Relaxed structures: CdZn3Se2Te2

In CdZn3Se2Te2, one Se atom in 8 (next to 4 Zn) was replaced by Cl or As. All runs used one cell of 32 atoms, in which the atoms and the lattice relaxed.

CdZn3Se2Te2 (Pmm2), relaxed in HSE06:
{"group": "Pmm2", "cell": {"a": 4.251, "b": 4.273, "c": 12.072}, "sites": [["Cd", "1a", 0, 0, 0.7306], ["Se", "1b", 0, 0.5, 0.5999], ["Se", "1c", 0.5, 0, 0.3802], ["Te", "1b", 0, 0.5, 0.1398], ["Te", "1c", 0.5, 0, 0.8813], ["Zn", "1a", 0, 0, 0.2687], ["Zn", "1d", 0.5, 0.5, 0.0096], ["Zn", "1d", 0.5, 0.5, 0.4899]]}

Cl substituting for Se (next to 4 Zn) in CdZn3Se2Te2 (Pmm2), 1 in 8, relaxed in r2SCAN:
{"group": "Fmm2", "cell": {"a": 8.574, "b": 17.043, "c": 24.036}, "sites": [["Cd", "8c", 0, 0.1244, 0.7589], ["Cd", "8c", 0, 0.126, 0.2607], ["Cl", "4a", 0, 0, 0.9359], ["Se", "4a", 0, 0, 0.4364], ["Se", "8c", 0, 0.2483, 0.4336], ["Se", "16e", 0.2475, 0.1244, 0.826], ["Te", "4a", 0, 0, 0.1848], ["Te", "4a", 0, 0, 0.6826], ["Te", "8c", 0, 0.2499, 0.1835], ["Te", "16e", 0.249, 0.1247, 0.5546], ["Zn", "8b", 0.25, 0.25, 0.12], ["Zn", "8b", 0.25, 0.25, 0.3793], ["Zn", "8c", 0, 0.1255, 0.4901], ["Zn", "8c", 0, 0.136, 0.9941], ["Zn", "8d", 0.2381, 0, 0.3783], ["Zn", "8d", 0.2471, 0, 0.1204]]}

Cl substituting for Se (next to 4 Zn) in CdZn3Se2Te2 (Pmm2), 1 in 8, relaxed in PBEsol:
{"group": "Fmm2", "cell": {"a": 8.509, "b": 16.904, "c": 23.835}, "sites": [["Cd", "8c", 0, 0.1245, 0.7587], ["Cd", "8c", 0, 0.1259, 0.2606], ["Cl", "4a", 0, 0, 0.9361], ["Se", "4a", 0, 0, 0.4367], ["Se", "8c", 0, 0.2484, 0.4336], ["Se", "16e", 0.2476, 0.1244, 0.8256], ["Te", "4a", 0, 0, 0.185], ["Te", "4a", 0, 0, 0.6828], ["Te", "8c", 0, 0.2498, 0.1837], ["Te", "16e", 0.249, 0.1247, 0.5548], ["Zn", "8b", 0.25, 0.25, 0.1201], ["Zn", "8b", 0.25, 0.25, 0.3792], ["Zn", "8c", 0, 0.1257, 0.4903], ["Zn", "8c", 0, 0.1345, 0.9936], ["Zn", "8d", 0.2387, 0, 0.3786], ["Zn", "8d", 0.2473, 0, 0.1205]]}

Cl substituting for Se (next to 4 Zn) in CdZn3Se2Te2 (Pmm2), 1 in 8, relaxed in HSE06:
{"group": "Fmm2", "cell": {"a": 8.616, "b": 17.137, "c": 24.217}, "sites": [["Cd", "8c", 0, 0.1245, 0.7587], ["Cd", "8c", 0, 0.1261, 0.2602], ["Cl", "4a", 0, 0, 0.9369], ["Se", "4a", 0, 0, 0.4363], ["Se", "8c", 0, 0.2483, 0.4338], ["Se", "16e", 0.2479, 0.1249, 0.825], ["Te", "4a", 0, 0, 0.1851], ["Te", "4a", 0, 0, 0.6831], ["Te", "8c", 0, 0.25, 0.6838], ["Te", "16e", 0.2487, 0.1246, 0.5552], ["Zn", "8b", 0.25, 0.25, 0.1205], ["Zn", "8b", 0.25, 0.25, 0.3788], ["Zn", "8c", 0, 0.1254, 0.4903], ["Zn", "8c", 0, 0.1369, 0.9951], ["Zn", "8d", 0.2363, 0, 0.3767], ["Zn", "8d", 0.2473, 0, 0.1209]]}

As substituting for Se (next to 4 Zn) in CdZn3Se2Te2 (Pmm2), 1 in 8, relaxed in r2SCAN:
{"group": "Fmm2", "cell": {"a": 8.496, "b": 16.831, "c": 24.154}, "sites": [["As", "4a", 0, 0, 0.9353], ["Cd", "8c", 0, 0.1251, 0.7614], ["Cd", "8c", 0, 0.1254, 0.2602], ["Se", "4a", 0, 0, 0.4343], ["Se", "8c", 0, 0.2491, 0.4355], ["Se", "16e", 0.2486, 0.1252, 0.3255], ["Te", "4a", 0, 0, 0.1835], ["Te", "4a", 0, 0, 0.6839], ["Te", "8c", 0, 0.2494, 0.6835], ["Te", "16e", 0.2491, 0.1254, 0.0548], ["Zn", "8b", 0.25, 0.25, 0.1197], ["Zn", "8b", 0.25, 0.25, 0.3805], ["Zn", "8c", 0, 0.1217, 0.9876], ["Zn", "8c", 0, 0.1238, 0.4902], ["Zn", "8d", 0.2424, 0, 0.883], ["Zn", "8d", 0.2494, 0, 0.6193]]}

As substituting for Se (next to 4 Zn) in CdZn3Se2Te2 (Pmm2), 1 in 8, relaxed in PBEsol:
{"group": "Fmm2", "cell": {"a": 8.429, "b": 16.709, "c": 23.974}, "sites": [["As", "4a", 0, 0, 0.9354], ["Cd", "8c", 0, 0.125, 0.7612], ["Cd", "8c", 0, 0.1256, 0.2599], ["Se", "4a", 0, 0, 0.4343], ["Se", "8c", 0, 0.2492, 0.4355], ["Se", "16e", 0.2485, 0.1251, 0.3253], ["Te", "4a", 0, 0, 0.1836], ["Te", "4a", 0, 0, 0.684], ["Te", "8c", 0, 0.2493, 0.6837], ["Te", "16e", 0.2489, 0.1255, 0.055], ["Zn", "8b", 0.25, 0.25, 0.1199], ["Zn", "8b", 0.25, 0.25, 0.3803], ["Zn", "8c", 0, 0.1221, 0.9879], ["Zn", "8c", 0, 0.1237, 0.4904], ["Zn", "8d", 0.2428, 0, 0.8827], ["Zn", "8d", 0.2494, 0, 0.6194]]}

As substituting for Se (next to 4 Zn) in CdZn3Se2Te2 (Pmm2), 1 in 8, relaxed in HSE06:
{"group": "Fmm2", "cell": {"a": 8.551, "b": 16.84, "c": 24.324}, "sites": [["As", "4a", 0, 0, 0.935], ["Cd", "8c", 0, 0.1252, 0.7615], ["Cd", "8c", 0, 0.1254, 0.2605], ["Se", "4a", 0, 0, 0.434], ["Se", "8c", 0, 0.2492, 0.4352], ["Se", "16e", 0.2487, 0.1253, 0.3244], ["Te", "4a", 0, 0, 0.1837], ["Te", "4a", 0, 0, 0.6842], ["Te", "8c", 0, 0.2495, 0.6837], ["Te", "16e", 0.2493, 0.1255, 0.055], ["Zn", "8b", 0.25, 0.25, 0.1204], ["Zn", "8b", 0.25, 0.25, 0.3802], ["Zn", "8c", 0, 0.1217, 0.9881], ["Zn", "8c", 0, 0.1238, 0.4904], ["Zn", "8d", 0.242, 0, 0.8828], ["Zn", "8d", 0.2493, 0, 0.6199]]}
